Relaxed structures: Rb2PdHg2Cl8

One point defect at a time was put into Rb2PdHg2Cl8: Hg-on-Rb antisite; Hg vacancy; Pd-on-Hg antisite. The perfect cell has 26 atoms. Its lattice was held, and the atoms relaxed.

Rb2PdHg2Cl8 (C2/m), relaxed in HSE06 (our DFT code):
{"group": "C2/m", "cell": {"a": 11.657, "b": 7.049, "c": 10.255, "beta": 108.67}, "sites": [["Cl", "4i", 0.0772, 0, 0.6872], ["Cl", "4i", 0.1594, 0.5, 0.512], ["Cl", "8j", 0.1273, 0.2306, 0.129], ["Hg", "4i", 0.1322, 0, 0.3916], ["Pd", "2a", 0, 0, 0], ["Rb", "4i", 0.1064, 0.5, 0.8389]]}

Rb2PdHg2Cl8 (C2/m), relaxed in PBEsol (our DFT code):
{"group": "C2/m", "cell": {"a": 11.416, "b": 6.77, "c": 9.819, "beta": 109.04}, "sites": [["Cl", "4i", 0.0835, 0, 0.69], ["Cl", "4i", 0.1531, 0.5, 0.5007], ["Cl", "8j", 0.1298, 0.2373, 0.1353], ["Hg", "4i", 0.1323, 0, 0.3981], ["Pd", "2a", 0, 0, 0], ["Rb", "4i", 0.106, 0.5, 0.8319]]}

Rb2PdHg2Cl8 (C2/m), relaxed in r2SCAN+D3(BJ) (our DFT code):
{"group": "C2/m", "cell": {"a": 11.452, "b": 6.733, "c": 9.726, "beta": 109.38}, "sites": [["Cl", "4i", 0.0836, 0, 0.693], ["Cl", "4i", 0.1506, 0.5, 0.4961], ["Cl", "8j", 0.1336, 0.2403, 0.1354], ["Hg", "4i", 0.1334, 0, 0.4006], ["Pd", "2a", 0, 0, 0], ["Rb", "4i", 0.1032, 0.5, 0.8288]]}

Rb2PdHg2Cl8 (C2/m), relaxed in optB88-vdW (SIESTA):
{"group": "C2/m", "cell": {"a": 11.642, "b": 6.64, "c": 9.499, "beta": 108.73}, "sites": [["Cl", "4i", 0.0923, 0, 0.6927], ["Cl", "4i", 0.1437, 0.5, 0.4926], ["Cl", "8j", 0.1312, 0.2441, 0.1448], ["Hg", "4i", 0.1332, 0, 0.411], ["Pd", "2a", 0, 0, 0], ["Rb", "4i", 0.1095, 0.5, 0.8293]]}

A neutral Hg-on-Rb antisite in Rb2PdHg2Cl8 (C2/m), 26-atom cell, spin-polarized, relaxed in HSE06 (our DFT code):
26
Lattice="0 -7.0495 0 -2.5262 3.5247 -9.7205 11.6572 0 0.0235" pbc="T T T"
Pd -2.475 -3.525 -9.714
Pd 3.264 0 -9.635
Hg 1.276 -3.525 -8.793
Cl -1.323 -1.912 -8.528
Cl -1.323 1.912 -8.528
Cl 4.356 -1.622 -8.426
Cl 4.356 1.622 -8.426
Rb 7.366 0 -8.104
Cl 7.317 -3.525 -6.664
Cl 1.311 0 -6.604
Hg 3.509 0 -5.906
Hg 9.473 -3.525 -5.84
Cl 5.632 0 -4.97
Cl -0.114 -3.525 -4.873
Cl 3.503 -3.525 -4.733
Cl 9.306 0 -4.711
Hg -0.217 0 -3.85
Hg 5.61 -3.525 -3.833
Cl 7.743 -3.525 -2.97
Cl 1.926 0 -2.982
Rb 1.712 -3.525 -1.638
Rb 7.598 0 -1.46
Cl 10.576 -5.426 -1.159
Cl 10.576 -1.624 -1.159
Cl 4.696 -5.16 -1.142
Cl 4.696 -1.889 -1.142

A neutral Hg-on-Rb antisite in Rb2PdHg2Cl8 (C2/m), 26-atom cell, spin-polarized, relaxed in PBEsol (our DFT code):
26
Lattice="0 -6.7701 0 -2.4802 3.385 -9.2891 11.4159 0 0.0307" pbc="T T T"
Pd -2.401 -3.385 -9.273
Pd 3.161 0 -9.224
Hg 1.359 -3.385 -8.224
Cl -1.259 -1.797 -8.089
Cl -1.259 1.797 -8.089
Cl 4.181 -1.616 -7.974
Cl 4.181 1.616 -7.974
Rb 7.192 0 -7.67
Cl 7.084 -3.385 -6.399
Cl 1.211 0 -6.331
Hg 9.248 -3.385 -5.557
Hg 3.397 0 -5.548
Cl -0.075 -3.385 -4.623
Cl 3.402 -3.385 -4.644
Cl 5.538 0 -4.624
Cl 9.052 0 -4.583
Hg 5.502 -3.385 -3.693
Hg -0.21 0 -3.738
Cl 7.651 -3.385 -2.82
Cl 1.93 0 -2.817
Rb 1.713 -3.385 -1.622
Rb 7.445 0 -1.48
Cl 4.606 -4.998 -1.189
Cl 4.606 -1.772 -1.189
Cl 10.36 -5.17 -1.145
Cl 10.36 -1.6 -1.145

A neutral Hg-on-Rb antisite in Rb2PdHg2Cl8 (C2/m), 26-atom cell, spin-polarized, relaxed in r2SCAN (our DFT code):
26
Lattice="0 -6.8436 0 -2.4873 3.4218 -9.3345 11.5571 0 0.0019" pbc="T T T"
Pd -2.425 -3.422 -9.329
Pd 3.239 0 -9.27
Hg 1.41 -3.422 -8.231
Cl -1.269 -1.812 -8.134
Cl -1.269 1.812 -8.134
Cl 4.319 -1.631 -8.043
Cl 4.319 1.631 -8.043
Rb 7.326 0 -7.726
Cl 7.2 -3.422 -6.46
Cl 1.281 0 -6.399
Hg 9.377 -3.422 -5.618
Hg 3.469 0 -5.595
Cl 3.454 -3.422 -4.679
Cl 9.194 0 -4.655
Cl -0.078 -3.422 -4.642
Cl 5.612 0 -4.645
Hg -0.209 0 -3.752
Hg 5.569 -3.422 -3.74
Cl 7.716 -3.422 -2.842
Cl 1.945 0 -2.837
Rb 1.722 -3.422 -1.634
Rb 7.52 0 -1.528
Cl 10.47 -5.224 -1.191
Cl 4.638 -5.055 -1.17
Cl 4.638 -1.789 -1.17
Cl 10.47 -1.619 -1.191

A neutral Hg-on-Rb antisite in Rb2PdHg2Cl8 (C2/m), 26-atom cell, spin-polarized, relaxed in r2SCAN+D3(BJ) (our DFT code):
26
Lattice="0 -6.7334 0 -2.4809 3.3667 -9.1791 11.4515 0 0.0213" pbc="T T T"
Pd 3.195 0 -9.104
Hg 1.408 -3.367 -7.984
Cl -1.258 -1.763 -7.987
Cl -1.258 1.763 -7.987
Cl 4.282 -1.628 -7.883
Cl 4.282 1.628 -7.883
Rb 7.246 0 -7.567
Cl 7.091 -3.367 -6.352
Cl 1.247 0 -6.314
Hg 9.266 -3.367 -5.493
Hg 3.429 0 -5.471
Cl -0.065 -3.367 -4.567
Cl 3.389 -3.367 -4.627
Cl 9.077 0 -4.592
Cl 5.577 0 -4.521
Hg 5.506 -3.367 -3.677
Hg -0.212 0 -3.714
Cl 7.656 -3.367 -2.77
Cl 1.942 0 -2.781
Rb 1.711 -3.367 -1.625
Rb 7.445 0 -1.515
Cl 10.358 -5.121 -1.174
Cl 10.358 -1.612 -1.174
Cl 4.579 -4.993 -1.15
Cl 4.579 -1.74 -1.15
Pd 0.062 0 0.001

A neutral Hg-on-Rb antisite in Rb2PdHg2Cl8 (C2/m), 26-atom cell, spin-polarized, relaxed in optB88-vdW (SIESTA):
26
Lattice="0 -6.6398 0 -2.6424 3.3199 -9.0342 11.6405 0 0.1655" pbc="T T T"
Pd 3.13 0 -8.886
Cl -1.454 -1.709 -7.778
Cl -1.454 1.709 -7.778
Hg 1.237 -3.32 -7.678
Cl 4.194 -1.632 -7.591
Cl 4.194 1.632 -7.591
Rb 7.199 0 -7.342
Cl 1.119 0 -6.217
Cl 7.007 -3.32 -6.132
Hg 9.281 -3.32 -5.165
Hg 3.407 0 -5.236
Cl -0.055 -3.32 -4.524
Cl 3.32 -3.32 -4.535
Cl 9.098 0 -4.432
Cl 5.698 0 -4.312
Hg -0.231 0 -3.745
Hg 5.562 -3.32 -3.567
Cl 2.045 0 -2.72
Cl 7.855 -3.32 -2.626
Rb 1.806 -3.32 -1.561
Rb 7.605 0 -1.386
Cl 4.687 -4.951 -1.135
Cl 10.579 -5.025 -1.141
Cl 4.687 -1.689 -1.135
Cl 10.579 -1.615 -1.141
Pd 0.062 0 -0.02

A neutral Hg vacancy in Rb2PdHg2Cl8 (C2/m), 26-atom cell, relaxed in HSE06 (our DFT code):
25
Lattice="0 -7.0495 0 -2.5262 3.5247 -9.7205 11.6572 0 0.0235" pbc="T T T"
Pd 3.329 -0.064 -9.654
Pd -2.5 3.46 -9.666
Cl -1.438 -1.901 -8.489
Cl -1.419 1.844 -8.397
Cl 4.243 -1.664 -8.273
Cl 4.222 1.567 -8.296
Rb 1.463 -3.532 -8.238
Cl 7.418 -3.571 -8.116
Rb 7.343 -0.081 -7.959
Cl 1.241 -0.04 -6.341
Hg 3.483 0.01 -5.809
Cl 5.605 -0.004 -4.901
Cl 0.081 -3.496 -4.796
Cl 9.102 -0.16 -4.794
Hg -1.237 1.697 -4.807
Cl 3.579 -3.647 -4.687
Hg 5.701 -3.665 -3.778
Cl 7.943 -3.617 -3.246
Rb 1.84 -3.573 -1.629
Cl 1.765 -0.083 -1.471
Rb 7.721 -0.121 -1.351
Cl 4.961 -5.221 -1.292
Cl 4.941 -1.99 -1.316
Cl 10.603 -5.498 -1.19
Cl 10.621 -1.754 -1.099

A neutral Hg vacancy in Rb2PdHg2Cl8 (C2/m), 26-atom cell, relaxed in PBEsol (our DFT code):
25
Lattice="0 -6.7701 0 -2.4802 3.385 -9.2891 11.4159 0 0.0307" pbc="T T T"
Pd 3.253 -0.062 -9.222
Pd -2.454 3.323 -9.237
Cl -1.423 -1.755 -8.04
Cl 4.152 1.567 -7.896
Cl -1.416 1.721 -7.916
Rb 1.392 -3.399 -7.782
Cl 4.151 -1.632 -7.824
Cl 7.171 -3.414 -7.741
Rb 7.155 -0.061 -7.582
Cl 1.15 0.003 -6.043
Hg 3.398 0.059 -5.501
Cl 3.466 -3.524 -4.583
Cl 0.074 -3.258 -4.568
Cl 8.913 -0.251 -4.586
Cl 5.52 0.014 -4.571
Hg -1.214 1.631 -4.593
Hg 5.589 -3.568 -3.653
Cl 7.837 -3.511 -3.112
Rb 1.832 -3.449 -1.572
Cl 1.816 -0.096 -1.413
Rb 7.595 -0.111 -1.372
Cl 4.835 -5.076 -1.258
Cl 4.836 -1.878 -1.329
Cl 10.403 -5.231 -1.238
Cl 10.41 -1.755 -1.113

A neutral Hg vacancy in Rb2PdHg2Cl8 (C2/m), 26-atom cell, relaxed in r2SCAN (our DFT code):
25
Lattice="0 -6.8436 0 -2.4873 3.4218 -9.3345 11.5571 0 0.0019" pbc="T T T"
Pd 3.317 -0.063 -9.281
Pd -2.461 3.359 -9.282
Cl -1.367 -1.795 -8.105
Cl -1.35 1.732 -8.02
Cl 4.276 -1.665 -7.921
Cl 4.266 1.564 -7.944
Rb 1.486 -3.438 -7.812
Cl 7.38 -3.473 -7.698
Rb 7.299 -0.075 -7.62
Cl 1.227 -0.019 -6.096
Hg 3.473 -0.004 -5.516
Cl 3.514 -3.513 -4.634
Cl 0.053 -3.291 -4.603
Cl 9.069 -0.256 -4.625
Cl 5.607 -0.035 -4.594
Hg -1.218 1.648 -4.615
Hg 5.649 -3.543 -3.712
Cl 7.895 -3.528 -3.133
Rb 1.822 -3.473 -1.608
Cl 1.742 -0.075 -1.529
Rb 7.635 -0.11 -1.417
Cl 4.855 -5.112 -1.285
Cl 4.845 -1.883 -1.307
Cl 10.472 -5.28 -1.207
Cl 10.488 -1.753 -1.122

A neutral Hg vacancy in Rb2PdHg2Cl8 (C2/m), 26-atom cell, relaxed in r2SCAN+D3(BJ) (our DFT code):
25
Lattice="0 -6.7334 0 -2.4809 3.3667 -9.1791 11.4515 0 0.0213" pbc="T T T"
Pd 3.271 -0.062 -9.117
Pd -2.455 3.305 -9.128
Cl -1.307 -1.75 -7.993
Cl -1.286 1.68 -7.924
Cl 4.277 -1.659 -7.79
Cl 4.264 1.553 -7.801
Rb 1.499 -3.381 -7.62
Cl 7.379 -3.427 -7.42
Rb 7.251 -0.078 -7.433
Cl 1.2 -0.022 -5.992
Hg 3.44 -0.014 -5.393
Cl 3.447 -3.445 -4.584
Cl 0.012 -3.179 -4.528
Cl 9.01 -0.311 -4.526
Cl 5.575 -0.046 -4.471
Hg -1.215 1.621 -4.538
Hg 5.582 -3.476 -3.662
Cl 7.822 -3.468 -3.063
Rb 1.771 -3.412 -1.622
Cl 1.643 -0.063 -1.635
Rb 7.524 -0.109 -1.434
Cl 4.758 -5.043 -1.254
Cl 4.745 -1.832 -1.264
Cl 10.308 -5.171 -1.131
Cl 10.329 -1.74 -1.061

A neutral Hg vacancy in Rb2PdHg2Cl8 (C2/m), 26-atom cell, relaxed in optB88-vdW (SIESTA):
25
Lattice="0 -6.6398 0 -2.6424 3.3199 -9.0342 11.6405 0 0.1655" pbc="T T T"
Pd -2.617 3.258 -8.982
Pd 3.205 -0.061 -8.902
Cl -1.405 -1.705 -7.838
Cl -1.391 1.615 -7.79
Cl 4.261 1.573 -7.598
Cl 4.246 -1.652 -7.532
Rb 1.401 -3.345 -7.414
Rb 7.278 -0.071 -7.155
Cl 7.449 -3.386 -7.024
Cl 1.075 0.015 -5.807
Hg 3.416 0.062 -5.236
Cl 3.416 -3.43 -4.498
Hg -1.291 1.598 -4.465
Cl -0.025 -3.037 -4.412
Cl 9.08 -0.406 -4.353
Cl 5.636 -0.012 -4.27
Hg 5.636 -3.5 -3.533
Cl 7.977 -3.455 -2.963
Cl 1.601 -0.057 -1.742
Rb 1.774 -3.372 -1.609
Rb 7.65 -0.097 -1.355
Cl 4.79 -5.016 -1.171
Cl 4.805 -1.79 -1.237
Cl 10.441 -5.057 -0.975
Cl 10.455 -1.738 -0.927

A neutral Pd-on-Hg antisite in Rb2PdHg2Cl8 (C2/m), 26-atom cell, relaxed in HSE06 (our DFT code):
26
Lattice="0 -7.0495 0 -2.5262 3.5247 -9.7205 11.6572 0 0.0235" pbc="T T T"
Pd 9.143 3.264 -9.413
Cl -1.347 1.471 -8.594
Cl 4.314 1.618 -8.556
Cl 4.201 -1.613 -8.516
Rb 1.493 -3.688 -7.886
Rb 7.359 0.037 -7.891
Cl -1.663 -2.446 -7.729
Cl 7.004 -3.296 -6.658
Cl 1.316 0.032 -6.732
Hg 3.492 0.004 -5.951
Pd 9.062 -3.114 -5.682
Cl 5.587 0.058 -4.989
Cl 3.451 -3.502 -4.861
Cl -0.477 -3.038 -4.758
Cl 9.193 0.2 -4.576
Hg 5.67 -3.479 -4.056
Hg -0.306 -0.172 -3.852
Cl 8.053 -3.49 -3.603
Cl 1.885 -0.053 -3.079
Rb 1.751 -3.548 -1.874
Cl 5.001 -5.103 -1.607
Cl 5.089 -1.897 -1.638
Rb 7.788 0.081 -1.438
Cl 10.672 -1.636 -1.234
Cl 10.703 -5.469 -0.706
Pd 5.909 -3.511 -0.211

A neutral Pd-on-Hg antisite in Rb2PdHg2Cl8 (C2/m), 26-atom cell, relaxed in PBEsol (our DFT code):
26
Lattice="0 -6.7701 0 -2.4802 3.385 -9.2891 11.4159 0 0.0307" pbc="T T T"
Pd 8.941 3.144 -9.026
Cl -1.29 1.391 -8.182
Cl 4.199 -1.57 -8.052
Cl 4.261 1.623 -8.127
Rb 1.446 -3.493 -7.61
Rb 7.202 0.08 -7.509
Cl -1.653 -2.271 -7.402
Cl 1.262 0.014 -6.451
Cl 6.81 -3.168 -6.324
Hg 3.427 0.051 -5.604
Pd 8.871 -2.993 -5.377
Cl 3.264 -3.417 -4.732
Cl 5.532 0.144 -4.636
Cl -0.407 -2.963 -4.537
Cl 9.031 0.24 -4.513
Hg 5.486 -3.434 -3.853
Hg -0.242 -0.173 -3.746
Cl 7.896 -3.371 -3.317
Cl 1.936 -0.04 -2.889
Rb 1.727 -3.447 -1.802
Cl 4.889 -1.806 -1.556
Cl 4.823 -4.98 -1.466
Rb 7.62 0.056 -1.505
Cl 10.433 -1.638 -1.241
Cl 10.44 -5.216 -0.779
Pd 5.781 -3.375 -0.149

A neutral Pd-on-Hg antisite in Rb2PdHg2Cl8 (C2/m), 26-atom cell, relaxed in r2SCAN (our DFT code):
26
Lattice="0 -6.8436 0 -2.4873 3.4218 -9.3345 11.5571 0 0.0019" pbc="T T T"
Pd 9.064 3.191 -9.107
Cl -1.294 1.431 -8.213
Cl 4.357 1.637 -8.176
Cl 4.304 -1.596 -8.122
Rb 1.496 -3.522 -7.701
Rb 7.315 0.08 -7.586
Cl -1.64 -2.272 -7.445
Cl 1.329 -0.01 -6.494
Cl 6.943 -3.22 -6.415
Hg 3.501 0.002 -5.642
Pd 9.014 -3.045 -5.436
Cl 3.367 -3.419 -4.759
Cl 5.618 0.093 -4.668
Cl 9.16 0.222 -4.577
Cl -0.392 -3.043 -4.543
Hg 5.594 -3.432 -3.899
Hg -0.249 -0.112 -3.744
Cl 7.991 -3.42 -3.341
Cl 1.936 -0.028 -2.887
Rb 1.74 -3.465 -1.811
Cl 4.838 -5.031 -1.457
Cl 4.902 -1.815 -1.534
Rb 7.674 0.058 -1.55
Cl 10.526 -1.654 -1.262
Cl 10.556 -5.271 -0.844
Pd 5.844 -3.412 -0.15

A neutral Pd-on-Hg antisite in Rb2PdHg2Cl8 (C2/m), 26-atom cell, relaxed in r2SCAN+D3(BJ) (our DFT code):
26
Lattice="0 -6.7334 0 -2.4809 3.3667 -9.1791 11.4515 0 0.0213" pbc="T T T"
Pd 8.961 3.149 -8.956
Cl -1.285 1.406 -8.064
Cl 4.295 -1.588 -7.965
Cl 4.329 1.634 -8.014
Rb 1.468 -3.453 -7.59
Rb 7.234 0.092 -7.449
Cl -1.622 -2.193 -7.336
Cl 1.3 -0.029 -6.397
Cl 6.87 -3.175 -6.295
Hg 3.465 -0.016 -5.514
Pd 8.942 -3.008 -5.318
Cl 3.301 -3.351 -4.688
Cl -0.353 -3.044 -4.469
Cl 5.587 0.095 -4.545
Cl 9.067 0.231 -4.534
Hg 5.525 -3.389 -3.814
Hg -0.241 -0.067 -3.7
Cl 7.918 -3.379 -3.221
Cl 1.935 -0.012 -2.813
Rb 1.721 -3.419 -1.765
Rb 7.581 0.045 -1.556
Cl 4.796 -1.769 -1.473
Cl 4.743 -4.978 -1.39
Cl 10.402 -1.65 -1.239
Cl 10.43 -5.168 -0.861
Pd 5.784 -3.357 -0.117

A neutral Pd-on-Hg antisite in Rb2PdHg2Cl8 (C2/m), 26-atom cell, relaxed in optB88-vdW (SIESTA):
26
Lattice="0 -6.6398 0 -2.6424 3.3199 -9.0342 11.6405 0 0.1655" pbc="T T T"
Pd 9.003 3.162 -8.732
Cl -1.417 1.424 -7.907
Cl 4.293 -1.592 -7.686
Cl 4.268 1.646 -7.716
Rb 1.333 -3.426 -7.403
Cl -1.757 -2.042 -7.262
Rb 7.238 0.147 -7.237
Cl 1.157 -0.058 -6.294
Cl 6.894 -3.081 -6.004
Hg 3.414 -0.261 -5.257
Pd 9.04 -2.958 -5.061
Cl 3.215 -3.124 -4.588
Cl -0.374 -3.044 -4.429
Cl 9.107 0.285 -4.41
Cl 5.666 0.249 -4.35
Hg -0.276 -0.165 -3.779
Hg 5.542 -3.529 -3.646
Cl 8.061 -3.345 -2.913
Cl 2.001 0.019 -2.768
Rb 1.767 -3.399 -1.666
Rb 7.717 -0.023 -1.475
Cl 4.86 -1.749 -1.413
Cl 4.799 -4.97 -1.259
Cl 10.602 -1.634 -1.167
Cl 10.569 -5.046 -0.833
Pd 5.882 -3.316 0.004
